Relaxed structures: TiNbCN

Films of TiNbCN with (11-20) faces were cut to different thicknesses. Each has the bulk's composition, and bare surfaces. The in-plane lattice was held at the bulk's, and all atoms relaxed.

The (11-20) surface of TiNbCN (R3m), 4.6 Å film, relaxed in PBEsol:
12
Lattice="5.3328 -0.0004 0 -1.7569 5.0028 0 0 0 16.061" pbc="T T F"
C 2.707 3.712 6.448
N 0.938 1.252 6.566
Ti 2.571 0.042 6.673
Nb -0.83 2.504 6.654
C 3.52 1.25 8.031
Ti 1.8 2.517 8.031
N 0.051 3.77 8.031
Nb 3.525 4.955 8.031
Ti 2.571 0.042 9.388
Nb -0.83 2.504 9.407
N 0.938 1.252 9.495
C 2.707 3.712 9.613

The (11-20) surface of TiNbCN (R3m), 4.6 Å film, relaxed in r2SCAN:
12
Lattice="5.3775 0.0031 0 -1.7683 5.0352 0 0 0 16.061" pbc="T T F"
C 2.751 3.731 6.439
N 0.962 1.251 6.574
Ti 2.586 0.048 6.668
Nb -0.859 2.538 6.652
C 3.547 1.256 8.031
Ti 1.818 2.523 8.031
N 0.057 3.802 8.031
Nb 3.549 4.995 8.031
Ti 2.586 0.048 9.393
Nb -0.859 2.538 9.409
N 0.962 1.251 9.487
C 2.751 3.731 9.622

The (11-20) surface of TiNbCN (R3m), 6.1 Å film, relaxed in PBEsol:
16
Lattice="5.3328 -0.0004 0 -1.7569 5.0028 0 0 0 17.5915" pbc="T T F"
C 2.711 3.714 6.471
N 0.922 1.264 6.574
Ti 2.597 0.015 6.696
Nb -0.85 2.505 6.663
Ti 1.821 2.509 7.949
C 3.512 1.234 7.985
N 0.054 3.777 7.989
Nb 3.536 4.991 7.975
Ti 2.7 0.008 9.643
N 0.932 1.276 9.603
Nb 4.415 2.49 9.616
C 2.634 3.735 9.606
Nb 0.029 0.004 10.929
Ti 1.719 2.516 10.896
N 0.044 3.766 11.017
C 3.589 1.212 11.121

The (11-20) surface of TiNbCN (R3m), 6.1 Å film, relaxed in r2SCAN:
16
Lattice="5.3775 0.0031 0 -1.7683 5.0352 0 0 0 17.5915" pbc="T T F"
C 2.741 3.739 6.464
N 0.935 1.269 6.58
Ti 2.615 0.012 6.692
Nb -0.861 2.53 6.653
Ti 1.849 2.525 7.923
C 3.542 1.242 7.97
N 0.057 3.806 7.979
Nb 3.559 5.031 7.965
N 0.941 1.289 9.613
Nb 4.444 2.513 9.627
C 2.658 3.759 9.622
Ti 2.733 0.007 9.668
Nb 0.023 0.012 10.938
Ti 1.731 2.53 10.9
N 0.051 3.787 11.011
C 3.625 1.222 11.128

The (11-20) surface of TiNbCN (R3m), 7.7 Å film, relaxed in PBEsol:
20
Lattice="5.3328 -0.0004 0 -1.7569 5.0028 0 0 0 19.122" pbc="T T F"
C 2.687 3.714 6.476
N 0.933 1.265 6.56
Ti 2.59 0.015 6.704
Nb -0.828 2.49 6.675
Nb 3.533 4.972 7.916
C 3.517 1.246 8
Ti 1.807 2.504 7.955
N 0.058 3.774 8.02
Ti 2.703 0.015 9.561
N 0.932 1.266 9.561
Nb 4.429 2.53 9.561
C 2.647 3.751 9.561
C 3.517 1.246 11.122
N 0.058 3.774 11.102
Ti 1.807 2.504 11.167
Nb 3.533 4.972 11.206
Ti 2.59 0.015 12.418
Nb -0.828 2.49 12.447
N 0.933 1.265 12.562
C 2.687 3.714 12.646

The (11-20) surface of TiNbCN (R3m), 7.7 Å film, relaxed in r2SCAN:
20
Lattice="5.3775 0.0031 0 -1.7683 5.0352 0 0 0 19.122" pbc="T T F"
C 2.714 3.741 6.459
N 0.945 1.272 6.564
Ti 2.608 0.007 6.691
Nb -0.84 2.517 6.659
Ti 1.833 2.514 7.937
Nb 3.555 5.01 7.89
C 3.548 1.254 7.978
N 0.06 3.8 8.012
Ti 2.738 0.021 9.561
N 0.94 1.281 9.561
Nb 4.463 2.552 9.561
C 2.678 3.779 9.561
C 3.548 1.254 11.144
N 0.06 3.8 11.11
Ti 1.833 2.514 11.185
Nb 3.555 5.01 11.232
Ti 2.608 0.007 12.431
Nb -0.84 2.517 12.463
N 0.945 1.272 12.558
C 2.714 3.741 12.663

The (11-20) surface of TiNbCN (R3m), 9.2 Å film, relaxed in PBEsol:
24
Lattice="5.3328 -0.0004 0 -1.7569 5.0028 0 0 0 20.6525" pbc="T T F"
C 2.681 3.719 6.471
N 0.926 1.262 6.567
Ti 2.598 0.015 6.691
Nb -0.834 2.49 6.668
Nb 3.532 4.966 7.931
C 3.511 1.231 8.003
Ti 1.81 2.504 7.95
N 0.065 3.783 8.012
Nb 4.432 2.514 9.515
Ti 2.703 0.012 9.567
N 0.927 1.272 9.583
C 2.649 3.745 9.566
Nb 5.31 0.012 11.137
C 3.528 1.243 11.086
Ti 1.825 2.514 11.086
N 0.048 3.773 11.069
N 0.944 1.281 12.641
C 2.632 3.733 12.65
Ti 2.688 0.002 12.702
Nb 4.411 2.465 12.722
Ti 1.719 2.517 13.961
Nb -1.713 4.991 13.984
N 0.048 3.763 14.086
C 3.56 1.218 14.182

The (11-20) surface of TiNbCN (R3m), 9.2 Å film, relaxed in r2SCAN:
24
Lattice="5.3775 0.0031 0 -1.7683 5.0352 0 0 0 20.6525" pbc="T T F"
C 2.701 3.747 6.452
N 0.937 1.268 6.564
Ti 2.618 0.013 6.679
Nb -0.845 2.506 6.652
Ti 1.833 2.516 7.919
Nb 3.555 4.998 7.899
C 3.537 1.236 7.985
N 0.071 3.814 7.998
Nb 4.468 2.536 9.495
Ti 2.737 0.019 9.576
N 0.933 1.287 9.589
C 2.681 3.774 9.563
C 3.565 1.257 11.089
Ti 1.853 2.537 11.077
N 0.049 3.805 11.064
Nb 5.352 0.018 11.158
N 0.956 1.296 12.654
C 2.653 3.754 12.667
Ti 0.948 5.034 12.734
Nb 4.439 2.48 12.753
Ti 1.734 2.53 13.973
Nb -1.729 5.024 14
N 0.053 3.785 14.088
C 3.586 1.229 14.201
